Relaxed structures: MoTe2

Sheets with different numbers of (001) layers were taken from layered MoTe2, stacked as in the bulk. Each sheet stands free in vacuum, and its atoms and in-plane lattice relaxed.

MoTe2 (P21/m), relaxed in LDA (SIESTA):
{"group": "P2_1/m", "cell": {"a": 6.292, "b": 3.481, "c": 13.458, "beta": 93.41}, "sites": [["Mo", "2e", 0.1802, 0.25, 0.0079], ["Mo", "2e", 0.3215, 0.75, 0.5068], ["Te", "2e", 0.0586, 0.25, 0.3939], ["Te", "2e", 0.0952, 0.75, 0.1542], ["Te", "2e", 0.4127, 0.75, 0.8943], ["Te", "2e", 0.4389, 0.25, 0.6537]]}

A sheet of MoTe2 (P21/m), 2 layers, relaxed in LDA (SIESTA):
12
Lattice="3.4571 0 0 0 6.2679 0 0 0 23.7334" pbc="T T F"
Te 2.593 0.504 6.43
Te 0.864 3.613 7.027
Mo 0.864 1.144 8.397
Mo 2.593 5.162 8.607
Te 2.593 2.697 9.929
Te 0.864 5.814 10.579
Te 0.864 3.075 13.168
Te 2.593 6.26 13.808
Mo 2.593 2.45 15.143
Mo 0.864 4.702 15.337
Te 0.864 0.897 16.716
Te 2.593 4.07 17.31
